Crystal record: BaMg2LaFe (P4/mmm)

BaMg2LaFe was modelled from BaMg2LaCo (P4/mmm) by replacing Co by Fe.

The geometry is from PBEsol (VASP, 520 eV cutoff) under symmetry constraints. Single-point runs followed with the hybrid HSE06 (VASP). Values from the machine-learned potential SevenNet-l3i5 and r2SCAN (GPAW) follow a separate relaxation.

Computing times, on virtual CPUs of a shared AMD EPYC server
Method | k-points | One run
PBEsol (VASP) | 8×8×8 | not given
r2SCAN (GPAW) | 8×8×8 | 14 min on 8 CPUs
HSE06 (VASP) | 6×6×6 | not given
N12-SX (VASP) | 6×6×6 | not given
SevenNet-l3i5 | n/a | under 1 s on 1 CPU
One run is the wall time to compute the 5-atom cell from scratch, at fixed geometry with those k-points, plus any analysis of its bands, orbitals and charges, which differs between methods. HSE06 (VASP) takes its exact exchange from every second k-point along each axis. N12-SX (VASP) takes its exact exchange from every second k-point along each axis.

The properties listed below are for a state with no moment on Fe. HSE06 tends to make a metal's bands too wide and its moments too large, so a GGA is often nearer to measurement. The density of states is a broadened average over interpolated bands, and can be 20% or more from the value at the Fermi level itself.

The crystal is tetragonal (P4/mmm). Its primitive cell in extended XYZ format, in Å:
5
Lattice="5.3046 0 0 0 5.3046 0 0 0 4.8519" pbc="T T T"
Mg 0 2.652 2.426
Mg 2.652 0 2.426
Fe 2.652 2.652 2.426
Ba 0 0 0
La 2.652 2.652 0

Property | PBEsol | HSE06 | SevenNet-l3i5 | r2SCAN
Formation energy (eV/atom) | 0.071 | n/a | 0.160 | 0.205
Volume per atom (Å³) | 27.31 | n/a | 30.11 | 28.67
Bulk modulus (GPa) | 38 | n/a | 35 | n/a
Density of states at E_F (states/eV per atom) | 0.92 | 0.48 | n/a | 0.85
Shear modulus (GPa) | 23 | n/a | 11 | n/a
Debye temperature from elasticity (K) | 244 | n/a | 173 | n/a

It has no band gap in PBEsol. It has none in HSE06 or N12-SX either.

At 0 K, SevenNet-l3i5 finds it unstable, with imaginary vibration at the zone centre (down to 66i cm⁻¹). In PBEsol it is unstable against its elements.